Relaxed structures: WMo2

Shear strain was applied to WMo2 between [010] and [001]. The strain is the decrease of the right angle between them, in hundredths of a radian. Indices refer to the conventional cell of the ordered crystal (C2/m). On the cubic axes of the simpler crystal in which Mo and W aren't told apart, [001] is of the type <111> and [010] is of the type <110>. Only the atoms relaxed in the strained cells.

WMo2 (C2/m), +1.8% shear strain between [010] and [001], relaxed in r2SCAN:
{"group": "P-1", "cell": {"a": 4.461, "b": 5.215, "c": 5.215, "alpha": 95.77, "beta": 114.72, "gamma": 114.72}, "sites": [["Mo", "1d", 0.5, 0, 0], ["Mo", "1g", 0, 0.5, 0.5], ["Mo", "2i", 0.166, 0.3328, 0.9991], ["W", "2i", 0.3337, 0.1674, 0.5001]]}

WMo2 (C2/m), +1.8% shear strain between [010] and [001], relaxed in PBEsol:
{"group": "P-1", "cell": {"a": 4.438, "b": 5.183, "c": 5.184, "alpha": 95.76, "beta": 114.75, "gamma": 114.76}, "sites": [["Mo", "1d", 0.5, 0, 0], ["Mo", "1g", 0, 0.5, 0.5], ["Mo", "2i", 0.166, 0.9991, 0.3328], ["W", "2i", 0.3337, 0.5001, 0.1675]]}

WMo2 (C2/m), +3.6% shear strain between [010] and [001], relaxed in r2SCAN:
{"group": "P-1", "cell": {"a": 4.461, "b": 5.194, "c": 5.195, "alpha": 96.28, "beta": 114.24, "gamma": 114.24}, "sites": [["Mo", "1d", 0.5, 0, 0], ["Mo", "1g", 0, 0.5, 0.5], ["Mo", "2i", 0.166, 0.3327, 0.9991], ["W", "2i", 0.3337, 0.1674, 0.5001]]}

WMo2 (C2/m), +3.6% shear strain between [010] and [001], relaxed in PBEsol:
{"group": "P-1", "cell": {"a": 4.439, "b": 5.162, "c": 5.164, "alpha": 96.27, "beta": 114.26, "gamma": 114.27}, "sites": [["Mo", "1d", 0.5, 0, 0], ["Mo", "1g", 0, 0.5, 0.5], ["Mo", "2i", 0.1659, 0.9991, 0.3328], ["W", "2i", 0.3337, 0.5001, 0.1675]]}

WMo2 (C2/m), +5.4% shear strain between [010] and [001], relaxed in r2SCAN:
{"group": "P-1", "cell": {"a": 4.462, "b": 5.174, "c": 5.174, "alpha": 96.79, "beta": 113.75, "gamma": 113.75}, "sites": [["Mo", "1d", 0.5, 0, 0], ["Mo", "1g", 0, 0.5, 0.5], ["Mo", "2i", 0.1659, 0.3327, 0.9991], ["W", "2i", 0.3336, 0.1674, 0.5001]]}

WMo2 (C2/m), +5.4% shear strain between [010] and [001], relaxed in PBEsol:
{"group": "P-1", "cell": {"a": 4.44, "b": 5.142, "c": 5.143, "alpha": 96.78, "beta": 113.77, "gamma": 113.78}, "sites": [["Mo", "1d", 0.5, 0, 0], ["Mo", "1g", 0, 0.5, 0.5], ["Mo", "2i", 0.1659, 0.9991, 0.3327], ["W", "2i", 0.3336, 0.5001, 0.1675]]}
